Relaxed structures: HfNi6Si4

One point defect at a time was put into HfNi6Si4: Ni-on-Si antisite (9-fold site); Ni vacancy (12-fold site). The perfect cell has 33 atoms. Its lattice was held, and the atoms relaxed.

HfNi6Si4 (P-6m2), relaxed in r2SCAN:
{"group": "P-6m2", "cell": {"a": 6.524, "c": 3.567}, "sites": [["Hf", "1a", 0, 0, 0], ["Ni", "3j", 0.5346, 0.0691, 0], ["Ni", "3k", 0.2013, 0.4026, 0.5], ["Si", "1c", "1/3", "2/3", 0], ["Si", "3k", 0.3853, 0.1926, 0.5]]}

HfNi6Si4 (P-6m2), relaxed in PBEsol:
{"group": "P-6m2", "cell": {"a": 6.518, "c": 3.555}, "sites": [["Hf", "1a", 0, 0, 0], ["Ni", "3j", 0.5348, 0.0695, 0], ["Ni", "3k", 0.2014, 0.4027, 0.5], ["Si", "1c", "1/3", "2/3", 0], ["Si", "3k", 0.3843, 0.1922, 0.5]]}

A neutral Ni-on-Si antisite (9-fold site) in HfNi6Si4 (P-6m2), 33-atom cell, spin-polarized, relaxed in r2SCAN:
{"group": "R32", "cell": {"a": 11.3, "c": 10.7}, "sites": [["Hf", "9e", 0, 0.671, 0.5], ["Ni", "3b", 0, 0, 0.5], ["Ni", "9d", 0, 0.8673, 0], ["Ni", "9e", 0, 0.2059, 0.5], ["Ni", "18f", 0.001, 0.2012, 0.8345], ["Ni", "18f", 0.0011, 0.8666, 0.3281], ["Si", "6c", 0, 0, 0.1653], ["Si", "9d", 0, 0.4714, 0], ["Si", "18f", 0.0012, 0.4743, 0.3339]]}

A neutral Ni-on-Si antisite (9-fold site) in HfNi6Si4 (P-6m2), 33-atom cell, spin-polarized, relaxed in PBEsol:
{"group": "R32", "cell": {"a": 11.289, "c": 10.665}, "sites": [["Hf", "9d", 0, 0.6721, 0], ["Ni", "3a", 0, 0, 0], ["Ni", "9d", 0, 0.2052, 0], ["Ni", "9e", 0, 0.8668, 0.5], ["Ni", "18f", 0.0005, 0.2014, 0.335], ["Ni", "18f", 0.0014, 0.8675, 0.8275], ["Si", "6c", 0, 0, 0.3355], ["Si", "9e", 0, 0.4719, 0.5], ["Si", "18f", 0.002, 0.4753, 0.8343]]}

A neutral Ni vacancy (12-fold site) in HfNi6Si4 (P-6m2), 33-atom cell, relaxed in r2SCAN:
32
Lattice="6.524 0 3.5665 -3.262 5.6499 3.5665 -3.262 -5.6499 3.5665" pbc="T T T"
Ni -1.315 -3.027 3.562
Ni 1.301 -3.016 3.576
Hf -0.031 0.018 3.567
Ni 3.263 0.381 3.557
Ni -1.971 2.627 3.578
Si 1.393 -4.571 5.35
Ni -3.288 -3.35 5.341
Si -0.015 -2.178 5.333
Si -4.627 0.934 5.348
Si 1.896 1.107 5.336
Si 4.624 1.11 5.331
Ni -0.003 2.275 5.348
Ni -1.298 4.514 5.341
Ni 1.313 4.49 5.338
Si -1.384 -4.548 5.366
Ni 3.292 -3.383 5.362
Ni -2.005 -1.128 5.358
Ni 1.966 -1.134 5.358
Ni 4.552 -1.135 5.352
Si -1.912 1.09 5.368
Si -3.273 3.454 5.363
Si 3.401 3.54 5.351
Ni -1.298 -2.998 7.138
Ni 1.285 -3.014 7.113
Si -3.311 -1.857 7.094
Hf -6.494 -0.006 7.135
Hf 0.02 -0.023 7.131
Ni 3.263 0.393 7.122
Ni 1.987 2.62 7.133
Si 0.016 3.758 7.133
Si 3.214 -1.854 7.172
Ni -3.271 0.395 7.153

A neutral Ni vacancy (12-fold site) in HfNi6Si4 (P-6m2), 33-atom cell, relaxed in PBEsol:
32
Lattice="6.5179 0 3.5548 -3.2589 5.6446 3.5548 -3.2589 -5.6446 3.5548" pbc="T T T"
Ni -1.318 -3.032 3.549
Ni 3.259 0.383 3.545
Ni 1.298 -3.013 3.565
Hf -0.03 0.017 3.555
Ni -1.971 2.623 3.568
Hf -3.238 5.641 3.566
Si 1.399 -4.571 5.332
Ni 3.296 -3.385 5.346
Ni -3.288 -3.346 5.326
Si -0.019 -2.171 5.312
Ni -2.005 -1.124 5.338
Ni 1.963 -1.133 5.336
Ni 4.546 -1.137 5.34
Si -4.631 0.903 5.332
Si -1.906 1.09 5.35
Si 1.892 1.106 5.316
Si 4.621 1.105 5.315
Ni -0.001 2.277 5.324
Si -3.271 3.453 5.349
Si 3.42 3.559 5.333
Ni -1.296 4.511 5.329
Ni 1.32 4.483 5.318
Si -1.388 -4.543 5.352
Ni -1.292 -2.987 7.116
Ni 1.281 -3.017 7.085
Si -3.314 -1.848 7.065
Hf 0.014 -0.016 7.099
Ni -3.265 0.399 7.134
Ni 3.261 0.395 7.096
Ni 1.99 2.614 7.11
Si 0.02 3.751 7.11
Si 3.202 -1.851 7.154
